Relaxed structures: LuTlPI

Sheets with different numbers of (0001) layers were taken from layered LuTlPI, stacked as in the bulk. Indices refer to the conventional cell of the ordered crystal (R3m). Each sheet stands free in vacuum, and its atoms and in-plane lattice relaxed.

LuTlPI (R3m), relaxed in rev-vdW-DF2 (VASP):
{"group": "R3m", "cell": {"a": 4.064, "c": 25.561}, "sites": [["I", "3a", 0, 0, 0.271], ["Lu", "3a", 0, 0, 0.0182], ["P", "3a", 0, 0, 0.7352], ["Tl", "3a", 0, 0, 0.4756]]}

A sheet of LuTlPI (R3m), 1 layer, relaxed in rev-vdW-DF2 (VASP):
4
Lattice="4.0497 0 0 -2.0248 3.5071 0 0 0 18.2191" pbc="T T F"
Tl 0 2.338 6.511
P 0 0 8.362
Lu 2.025 1.169 9.674
I 0 2.338 11.71

A sheet of LuTlPI (R3m), 2 layers, relaxed in rev-vdW-DF2 (VASP):
8
Lattice="4.0524 0 0 -2.0262 3.5095 0 0 0 26.6915" pbc="T T F"
Tl 0 2.34 6.451
P 0 0 8.301
Lu 2.026 1.17 9.612
I 0 2.34 11.649
Tl 0 0 15.048
P 2.026 1.17 16.893
Lu 0 2.34 18.206
I 0 0 20.24

A sheet of LuTlPI (R3m), 3 layers, relaxed in rev-vdW-DF2 (VASP):
12
Lattice="4.0534 0 0 -2.0267 3.5103 0 0 0 35.1638" pbc="T T F"
Tl 0 2.34 6.397
P 0 0 8.247
Lu 2.027 1.17 9.558
I 0 2.34 11.594
Tl 0 0 14.989
P 2.027 1.17 16.833
Lu 0 2.34 18.145
I 0 0 20.181
Tl 2.027 1.17 23.575
P 0 2.34 25.42
Lu 0 0 26.732
I 2.027 1.17 28.766
